Relaxed structures: TlBr

One point defect at a time was put into TlBr: Br vacancy; H interstitial; Cu interstitial. The perfect cell has 32 atoms. Its lattice was held, and the atoms relaxed.

A neutral H interstitial in TlBr (Fm-3m), 32-atom cell, spin-polarized, relaxed in PBEsol (Quantum ESPRESSO):
{"group": "I-43m", "cell": {"a": 13.099}, "sites": [["Br", "8c", 0.1438, 0.1438, 0.1438], ["Br", "24g", 0.1184, 0.1184, 0.6446], ["H", "2a", 0, 0, 0], ["Tl", "8c", 0.1071, 0.1071, 0.8929], ["Tl", "24g", 0.1141, 0.3694, 0.6306]]}
